Computed properties of Y5AgSeS3 (Cm)

Y5AgSeS3 was built from Y5AgSe4 (C2/m) by replacing 75% of the Se by S in an ordered pattern.

Method
We optimised the atoms and lattice with plane-wave r2SCAN in VASP, keeping the symmetry. For comparison we relaxed it with PBEsol (GPAW) and the machine-learned potential PET-MAD-S 1.6.

Computing times, on virtual CPUs of a shared Intel Xeon server
Method | k-points | One run
r2SCAN (VASP) | 9×9×9 | not given
PBEsol (GPAW) | 9×9×9 | 12 min on 8 CPUs
PET-MAD-S 1.6 | n/a | under 1 s on 1 CPU
One run is the wall time to compute the 10-atom cell from scratch, at fixed geometry with those k-points, plus any analysis of its bands, orbitals and charges, which differs between methods.

The formation energy's elemental references include the S8 molecule. The density of states is a broadened average over interpolated bands, and can be 20% or more from the value at the Fermi level itself. The k-mesh alone can make changes of about 3% in the density of states, so its trend here is hardly resolved.

Structure
Monoclinic, Cm (No. 8), with a = 13.427 Å, b = 3.942 Å, c = 9.906 Å, β = 120.1°
S 2a (0.8019, 0, 0.205), 2a (0.1987, 0, 0.792), 2a (0.3977, 0, 0.598)
Se 2a (0.5991, 0, 0.403)
Y 2a (0.9946, 0, 0.507), 2a (0.8020, 0, 0.701), 2a (0.2072, 0, 0.301), 2a (0.6069, 0, 0.894), 2a (0.3896, 0, 0.097)
Ag 2a (0.0024, 0, 0.002)

Properties
Property | r2SCAN | PBEsol | PET-MAD-S 1.6
Formation energy (eV/atom) | −1.817 | −1.708 | −1.808
Volume per atom (Å³) | 22.68 | 21.70 | 22.77
Bulk modulus (GPa) | n/a | n/a | 79
Density of states within 0.4 eV of E_F (states/eV per atom) | 0.46 | 0.49 | n/a

It has no band gap in r2SCAN, and the states at the Fermi level are mainly Y d.

Stability
At 0 K, PET-MAD-S 1.6 finds it unstable, with imaginary vibration in a supercell of 20 atoms (down to 31i cm⁻¹).